Computed properties of BAl3P2As2 (Cmm2)

This crystal was built from GaAl3P2As2 (Cmm2; itself made from AlP by substitution) by replacing Ga by B.

We optimised the atoms and lattice with plane-wave HSE06 in VASP, keeping the symmetry. For comparison we relaxed it with r2SCAN (VASP) and the machine-learned potential PET-MAD-S 1.6.

Computing times, on virtual CPUs of a shared Intel Xeon server
Method | k-points | One run
HSE06 (VASP) | 3×3×3 | not given
r2SCAN (VASP) | 5×5×5 | not given
rSCAN (GPAW) | 5×5×5 | 2.4 min on 2 CPUs
MS1 (VASP) | 5×5×5 | not given
PET-MAD-S 1.6 | n/a | under 1 s on 1 CPU
One run is the wall time to compute the 8-atom cell from scratch, at fixed geometry with those k-points, plus any analysis of its bands, orbitals and charges, which differs between methods. Semilocal runs correct the energies, forces and stresses of HSE06 (VASP) for a coarse k-mesh, and a single run's time leaves them out.

The formation energy's elemental references include orthorhombic P. The HSE06 k-mesh is coarse, which can put its gap about 0.05 eV off.

Band gap (eV): HSE06 gives 1.40, r2SCAN gives 0.95
Formation energy (eV/atom): HSE06 gives −0.423, r2SCAN gives −0.427, PET-MAD-S 1.6 gives −0.413
Volume per atom (Å³): HSE06 gives 19.14, r2SCAN gives 19.22, PET-MAD-S 1.6 gives 19.24
Bulk modulus (GPa): PET-MAD-S 1.6 gives 86

In HSE06 the gap is indirect; the valence edge is mainly As p and P p. PBEsol in the program VASP disagrees on the formation energy, giving −0.283 eV/atom.

At 0 K, PBEsol in the program VASP finds no imaginary vibration at the zone centre.

The crystal is orthorhombic (Cmm2). Its primitive cell in POSCAR format:
BAl3P2As2
1.0
3.7962 -3.7681 0
3.7962 3.7681 0
0 0 5.3507
Al P B As
3 2 1 2
Direct
0 0.5 0.99
0.5 0 0.99
0 0 0.508
0.7257 0.2743 0.7274
0.2743 0.7257 0.7274
0.5 0.5 0.5107
0.2716 0.2716 0.2732
0.7284 0.7284 0.2732